NbRu2Co (P4/mmm)

This crystal was built from TaRu2Co (P4/mmm; itself made from TaRu3 by substitution) by replacing Ta by Nb.

Method
Structure relaxed by PBEsol in the program VASP. Relaxed separately: the machine-learned potential MACE-MPA-0.

Computing times, on virtual CPUs of a shared server
Method | k-points | One run
PBEsol (VASP) | 10×10×10 | 57 s on 1 CPU
rSCAN (VASP) | 10×10×10 | 2.4 min on 2 CPUs
MACE-MPA-0 | n/a | under 1 s on 1 CPU
One run is the wall time to compute the 4-atom cell from scratch, at fixed geometry with those k-points, plus any analysis of its bands, orbitals and charges, which differs between methods.

The properties listed below are for a state with no moment on Co. The plasma energy is the unscreened one, from the bands' slopes on the Fermi surface, which was sampled on a fine grid of its own, and not on the k-mesh. It is not the plasmon's energy, which is shifted by transitions between bands. Among metals that have been measured, Drude fits to optical data mostly come within 10% of such values for simple and noble metals. They are up to about 40% lower for transition metals and their compounds, and lower still for strongly correlated ones. The mean over directions is a root mean square. The product ρλ of resistivity and mean free path follows from the Fermi surface alone, which was sampled on a fine grid of its own, and not on the k-mesh. It assumes one mean free path λ for all electrons, and gives neither ρ nor λ by itself. The smaller it is, the less resistivity a thin film's or wire's surfaces add. As a guide to real films it is rough: among metals that have been measured, fits to resistivity against thickness match it for some, and are larger for most, at times tenfold. The mean over directions is a harmonic one.

Properties
Property | PBEsol | MACE-MPA-0
Formation energy (eV/atom) | −0.150 | −0.106
Volume per atom (Å³) | 13.40 | 14.00
Drude plasma energy (mean over directions), in eV | 6.70 | n/a
Resistivity times mean free path, ρλ (mean over directions), in 10⁻¹⁶ Ω m² | 5.63 | n/a

It has no band gap in PBEsol, and the states at the Fermi level are mainly Ru d and Co d.

Stability
At 0 K, PBEsol finds no imaginary vibration at the zone centre, though MACE-MPA-0 finds it unstable, with imaginary vibration in a supercell of 32 atoms (down to 33i cm⁻¹).

Structure
data_NbRu2Co
_symmetry_space_group_name_H-M 'P4/mmm'
_symmetry_Int_Tables_number 123
_cell_length_a 3.77
_cell_length_b 3.77
_cell_length_c 3.77
_cell_angle_alpha 90
_cell_angle_beta 90
_cell_angle_gamma 90
loop_
_atom_site_label
_atom_site_fract_x
_atom_site_fract_y
_atom_site_fract_z
Co1 0 0 0.5
Ru1 0 0.5 0
Nb1 0.5 0.5 0.5